Relaxed structures: HgSiNP

In HgSiNP, every P atom was replaced by As, Sb or Bi. Each began in the structure of HgSiNP, and the atoms and the lattice relaxed within its symmetry.

HgSiNAs (P3m1), held on the lattice of HgSiNP, relaxed in PBE (VASP):
{"group": "P3m1", "cell": {"a": 3.638, "c": 6.194}, "sites": [["As", "1c", "2/3", "1/3", 0.3852], ["Hg", "1c", "2/3", "1/3", 0.9745], ["N", "1a", 0, 0, 0.8291], ["Si", "1a", 0, 0, 0.5592]]}
